Relaxed structures: BN

One point defect at a time was put into BN: B vacancy; N-on-B antisite; H interstitial. The perfect cell has 36 atoms. Its lattice was held, and the atoms relaxed.

A neutral B vacancy in BN (P63mc), 36-atom cell, spin-polarized, relaxed in PBE (VASP):
{"group": "R3m", "cell": {"a": 7.666, "c": 12.676}, "sites": [["B", "3a", 0, 0, 0.0541], ["B", "3a", 0, 0, 0.3878], ["B", "9b", 0.2213, 0.4426, 0.5534], ["B", "9b", 0.2221, 0.4442, 0.2224], ["B", "9b", 0.2222, 0.4443, 0.8883], ["B", "18c", 0.001, 0.3307, 0.7209], ["N", "3a", 0, 0, 0.2631], ["N", "3a", 0, 0, 0.5851], ["N", "3a", 0, 0, 0.9282], ["N", "9b", 0.2114, 0.4228, 0.4337], ["N", "9b", 0.2221, 0.4442, 0.7633], ["N", "9b", 0.2222, 0.4444, 0.0963], ["N", "18c", 0.0002, 0.3339, 0.9304]]}

A neutral N-on-B antisite in BN (P63mc), 36-atom cell, relaxed in PBE (VASP):
{"group": "R3m", "cell": {"a": 7.666, "c": 12.676}, "sites": [["B", "3a", 0, 0, 0.0562], ["B", "3a", 0, 0, 0.3868], ["B", "9b", 0.2157, 0.1078, 0.5512], ["B", "9b", 0.2212, 0.4424, 0.5594], ["B", "9b", 0.2219, 0.4438, 0.8885], ["B", "18c", 0.0035, 0.3346, 0.7197], ["N", "3a", 0, 0, 0.2619], ["N", "3a", 0, 0, 0.5701], ["N", "3a", 0, 0, 0.7429], ["N", "3a", 0, 0, 0.9335], ["N", "9b", 0.2136, 0.1068, 0.7694], ["N", "9b", 0.2196, 0.4392, 0.0918], ["N", "9b", 0.222, 0.4439, 0.7635], ["N", "18c", 0.0023, 0.3354, 0.2632]]}

A neutral H interstitial in BN (P63mc), 36-atom cell, spin-polarized, relaxed in PBE (VASP):
37
Lattice="-3.8328 -2.2129 4.2253 0 4.4257 4.2253 -3.8328 2.2129 -4.2253" pbc="T T T"
N -2.571 1.425 -2.703
N -3.877 3.686 -2.704
N -5.121 1.46 -2.632
H -2.571 2.933 -1.282
N -6.404 0.719 -0.554
N -3.832 0.732 -0.519
N -1.311 0.732 -0.519
N -5.107 2.941 -0.519
N -3.846 5.124 -0.519
N -2.571 2.932 -0.147
B -5.098 1.474 -0.032
B -2.571 1.442 0.098
B -3.862 3.677 0.098
N -5.099 1.473 1.521
N -3.855 -0.753 1.593
N -6.404 3.663 1.593
B -6.404 0.72 1.733
N -2.571 1.427 1.657
N -3.875 3.685 1.657
N -1.268 3.685 1.657
B -3.861 0.718 2.13
B -1.282 0.718 2.13
B -5.134 2.923 2.13
B -3.845 5.156 2.13
B -2.571 2.932 2.161
N -3.869 0.728 3.706
N -5.129 2.911 3.706
N -2.571 2.932 3.728
B -3.878 -0.739 4.193
B -2.571 1.452 4.239
B -6.404 3.637 4.193
B -3.853 3.672 4.239
B -1.289 3.672 4.239
B -5.114 1.464 4.324
B -2.571 2.932 6.335
B -3.842 0.71 6.356
B -5.131 2.943 6.356
